Relaxed structures: CaLa2CoBi

One point defect at a time was put into CaLa2CoBi: La vacancy; Ca-on-La antisite; Bi interstitial. The perfect cell has 30 atoms. Its lattice was held, and the atoms relaxed.

CaLa2CoBi (P4/mmm), relaxed in r2SCAN:
{"group": "P4/mmm", "cell": {"a": 5.098, "c": 5.609}, "sites": [["Bi", "1c", 0.5, 0.5, 0], ["Ca", "1a", 0, 0, 0], ["Co", "1b", 0, 0, 0.5], ["La", "2e", 0, 0.5, 0.5]]}

CaLa2CoBi (P4/mmm), relaxed in PBEsol:
{"group": "P4/mmm", "cell": {"a": 5.06, "c": 5.492}, "sites": [["Bi", "1c", 0.5, 0.5, 0], ["Ca", "1a", 0, 0, 0], ["Co", "1b", 0, 0, 0.5], ["La", "2e", 0, 0.5, 0.5]]}

CaLa2CoBi (P4/mmm), relaxed in r2SCAN+rVV10:
{"group": "P4/mmm", "cell": {"a": 5.074, "c": 5.567}, "sites": [["Bi", "1c", 0.5, 0.5, 0], ["Ca", "1a", 0, 0, 0], ["Co", "1b", 0, 0, 0.5], ["La", "2e", 0, 0.5, 0.5]]}

A neutral La vacancy in CaLa2CoBi (P4/mmm), 30-atom cell, relaxed in r2SCAN:
{"group": "C2/m", "cell": {"a": 15.159, "b": 10.196, "c": 12.322, "beta": 113.29}, "sites": [["Bi", "4i", 0.0837, 0, 0.3331], ["Bi", "4i", 0.0868, 0.5, 0.3453], ["Bi", "4i", 0.2398, 0, 0], ["Ca", "4f", 0.25, 0.25, 0.5], ["Ca", "8j", 0.0828, 0.2746, 0.8366], ["Co", "4g", 0, 0.2292, 0], ["Co", "8j", 0.1688, 0.2508, 0.6715], ["La", "2a", 0, 0, 0], ["La", "4h", 0, 0.2633, 0.5], ["La", "4i", 0.1503, 0, 0.6674], ["La", "4i", 0.1841, 0.5, 0.6721], ["La", "8j", 0.1624, 0.273, 0.1608]]}

A neutral La vacancy in CaLa2CoBi (P4/mmm), 30-atom cell, relaxed in PBEsol:
{"group": "C2/m", "cell": {"a": 14.936, "b": 10.12, "c": 12.094, "beta": 112.61}, "sites": [["Bi", "4i", 0.0827, 0, 0.3317], ["Bi", "4i", 0.09, 0.5, 0.3463], ["Bi", "4i", 0.238, 0, 0.9989], ["Ca", "4f", 0.25, 0.25, 0.5], ["Ca", "8j", 0.0814, 0.2746, 0.8356], ["Co", "4g", 0, 0.2324, 0], ["Co", "8j", 0.1674, 0.2523, 0.6704], ["La", "2a", 0, 0, 0], ["La", "4h", 0, 0.2661, 0.5], ["La", "4i", 0.1496, 0, 0.6645], ["La", "4i", 0.1867, 0.5, 0.674], ["La", "8j", 0.1634, 0.2757, 0.1599]]}

A neutral La vacancy in CaLa2CoBi (P4/mmm), 30-atom cell, relaxed in r2SCAN+rVV10:
{"group": "C2/m", "cell": {"a": 15.064, "b": 10.148, "c": 12.235, "beta": 113.15}, "sites": [["Bi", "4i", 0.0833, 0, 0.3328], ["Bi", "4i", 0.0875, 0.5, 0.3453], ["Bi", "4i", 0.2394, 0, 0.9997], ["Ca", "4f", 0.25, 0.25, 0.5], ["Ca", "8j", 0.0823, 0.2749, 0.8365], ["Co", "4g", 0, 0.2307, 0], ["Co", "8j", 0.1681, 0.2515, 0.6708], ["La", "2a", 0, 0, 0], ["La", "4h", 0, 0.2631, 0.5], ["La", "4i", 0.1506, 0, 0.6671], ["La", "4i", 0.1844, 0.5, 0.6727], ["La", "8j", 0.1624, 0.2741, 0.1604]]}

A neutral Ca-on-La antisite in CaLa2CoBi (P4/mmm), 30-atom cell, relaxed in r2SCAN:
{"group": "C2/m", "cell": {"a": 15.159, "b": 10.196, "c": 12.322, "beta": 113.29}, "sites": [["Bi", "4i", 0.0847, 0, 0.3348], ["Bi", "4i", 0.0856, 0.5, 0.3309], ["Bi", "4i", 0.2478, 0.5, 0.0011], ["Ca", "2b", 0, 0.5, 0], ["Ca", "4f", 0.25, 0.25, 0.5], ["Ca", "8j", 0.0812, 0.2542, 0.8323], ["Co", "4g", 0, 0.2261, 0], ["Co", "8j", 0.1623, 0.2527, 0.6629], ["La", "2a", 0, 0, 0], ["La", "4h", 0, 0.2515, 0.5], ["La", "4i", 0.1662, 0, 0.668], ["La", "4i", 0.1705, 0.5, 0.6671], ["La", "8j", 0.1658, 0.2517, 0.1634]]}

A neutral Ca-on-La antisite in CaLa2CoBi (P4/mmm), 30-atom cell, relaxed in PBEsol:
{"group": "C2/m", "cell": {"a": 14.936, "b": 10.12, "c": 12.094, "beta": 112.61}, "sites": [["Bi", "4i", 0.0842, 0, 0.3342], ["Bi", "4i", 0.0857, 0.5, 0.3334], ["Bi", "4i", 0.2499, 0.5, 0.0008], ["Ca", "2b", 0, 0.5, 0], ["Ca", "4f", 0.25, 0.25, 0.5], ["Ca", "8j", 0.0811, 0.2545, 0.8325], ["Co", "4g", 0, 0.2287, 0], ["Co", "8j", 0.1631, 0.2518, 0.6639], ["La", "2a", 0, 0, 0], ["La", "4h", 0, 0.2529, 0.5], ["La", "4i", 0.165, 0, 0.6677], ["La", "4i", 0.1715, 0.5, 0.6674], ["La", "8j", 0.1662, 0.2525, 0.1634]]}

A neutral Ca-on-La antisite in CaLa2CoBi (P4/mmm), 30-atom cell, relaxed in r2SCAN+rVV10:
{"group": "C2/m", "cell": {"a": 15.064, "b": 10.148, "c": 12.235, "beta": 113.15}, "sites": [["Bi", "4i", 0.0844, 0, 0.3347], ["Bi", "4i", 0.0853, 0.5, 0.3316], ["Bi", "4i", 0.2483, 0.5, 0.0009], ["Ca", "2b", 0, 0.5, 0], ["Ca", "4f", 0.25, 0.25, 0.5], ["Ca", "8j", 0.0813, 0.2543, 0.8325], ["Co", "4g", 0, 0.2268, 0], ["Co", "8j", 0.1629, 0.2522, 0.6636], ["La", "2a", 0, 0, 0], ["La", "4h", 0, 0.2517, 0.5], ["La", "4i", 0.1659, 0, 0.668], ["La", "4i", 0.1706, 0.5, 0.6673], ["La", "8j", 0.1658, 0.2518, 0.1636]]}

A neutral Bi interstitial in CaLa2CoBi (P4/mmm), 30-atom cell, relaxed in r2SCAN:
{"group": "C2/m", "cell": {"a": 15.159, "b": 10.196, "c": 12.322, "beta": 113.29}, "sites": [["Bi", "2c", 0, 0, 0.5], ["Bi", "4i", 0.0805, 0.5, 0.3267], ["Bi", "4i", 0.1002, 0, 0.3082], ["Bi", "4i", 0.2484, 0.5, 0.0002], ["Ca", "4f", 0.25, 0.25, 0.5], ["Ca", "8j", 0.0705, 0.2393, 0.8224], ["Co", "4g", 0, 0.2564, 0], ["Co", "8j", 0.1779, 0.2598, 0.6815], ["La", "2a", 0, 0, 0], ["La", "2b", 0, 0.5, 0], ["La", "4h", 0, 0.3016, 0.5], ["La", "4i", 0.1685, 0.5, 0.6828], ["La", "4i", 0.2011, 0, 0.6963], ["La", "8j", 0.1736, 0.2439, 0.1538]]}

A neutral Bi interstitial in CaLa2CoBi (P4/mmm), 30-atom cell, relaxed in PBEsol:
{"group": "C2/m", "cell": {"a": 14.936, "b": 10.12, "c": 12.094, "beta": 112.61}, "sites": [["Bi", "2c", 0, 0, 0.5], ["Bi", "4i", 0.0796, 0.5, 0.3238], ["Bi", "4i", 0.102, 0, 0.3093], ["Bi", "4i", 0.2476, 0.5, 0.9995], ["Ca", "4f", 0.25, 0.25, 0.5], ["Ca", "8j", 0.0694, 0.2377, 0.8211], ["Co", "4g", 0, 0.2537, 0], ["Co", "8j", 0.1745, 0.2587, 0.6782], ["La", "2a", 0, 0, 0], ["La", "2b", 0, 0.5, 0], ["La", "4h", 0, 0.3037, 0.5], ["La", "4i", 0.1678, 0.5, 0.6846], ["La", "4i", 0.2027, 0, 0.6974], ["La", "8j", 0.174, 0.2447, 0.153]]}

A neutral Bi interstitial in CaLa2CoBi (P4/mmm), 30-atom cell, relaxed in r2SCAN+rVV10:
{"group": "C2/m", "cell": {"a": 15.064, "b": 10.148, "c": 12.235, "beta": 113.15}, "sites": [["Bi", "2c", 0, 0, 0.5], ["Bi", "4i", 0.0804, 0.5, 0.3255], ["Bi", "4i", 0.1006, 0, 0.3093], ["Bi", "4i", 0.2481, 0.5, 0.9996], ["Ca", "4f", 0.25, 0.25, 0.5], ["Ca", "8j", 0.0701, 0.2389, 0.822], ["Co", "4g", 0, 0.2551, 0], ["Co", "8j", 0.1769, 0.2596, 0.6805], ["La", "2a", 0, 0, 0], ["La", "2b", 0, 0.5, 0], ["La", "4h", 0, 0.3024, 0.5], ["La", "4i", 0.1679, 0.5, 0.6829], ["La", "4i", 0.2014, 0, 0.6969], ["La", "8j", 0.1736, 0.2441, 0.1537]]}
